Relaxed structures: TaRuN

One point defect at a time was put into TaRuN: N vacancy; Ta-on-Ru antisite. The perfect cell has 24 atoms. Its lattice was held, and the atoms relaxed.

A neutral N vacancy in TaRuN (P4/nmm), 24-atom cell, relaxed in PBE (VASP):
{"group": "I4mm", "cell": {"a": 6.046, "c": 15.962}, "sites": [["N", "2a", 0, 0, 0.9381], ["N", "4b", 0, 0.5, 0.4393], ["N", "8c", 0.248, 0.248, 0.0604], ["Ru", "2a", 0, 0, 0.3058], ["Ru", "2a", 0, 0, 0.8064], ["Ru", "4b", 0, 0.5, 0.3071], ["Ru", "8c", 0.2358, 0.2358, 0.694], ["Ta", "2a", 0, 0, 0.083], ["Ta", "2a", 0, 0, 0.5703], ["Ta", "4b", 0, 0.5, 0.0838], ["Ta", "8c", 0.245, 0.245, 0.4194]]}

A neutral Ta-on-Ru antisite in TaRuN (P4/nmm), 24-atom cell, relaxed in PBE (VASP):
{"group": "I4mm", "cell": {"a": 6.046, "c": 15.962}, "sites": [["N", "2a", 0, 0, 0.3168], ["N", "2a", 0, 0, 0.8073], ["N", "4b", 0, 0.5, 0.3082], ["N", "8c", 0.2485, 0.2485, 0.6905], ["Ru", "2a", 0, 0, 0.9389], ["Ru", "4b", 0, 0.5, 0.4397], ["Ru", "8c", 0.2385, 0.2385, 0.0561], ["Ta", "2a", 0, 0, 0.1747], ["Ta", "2a", 0, 0, 0.461], ["Ta", "2a", 0, 0, 0.6641], ["Ta", "4b", 0, 0.5, 0.1662], ["Ta", "8c", 0.2471, 0.2471, 0.8306]]}
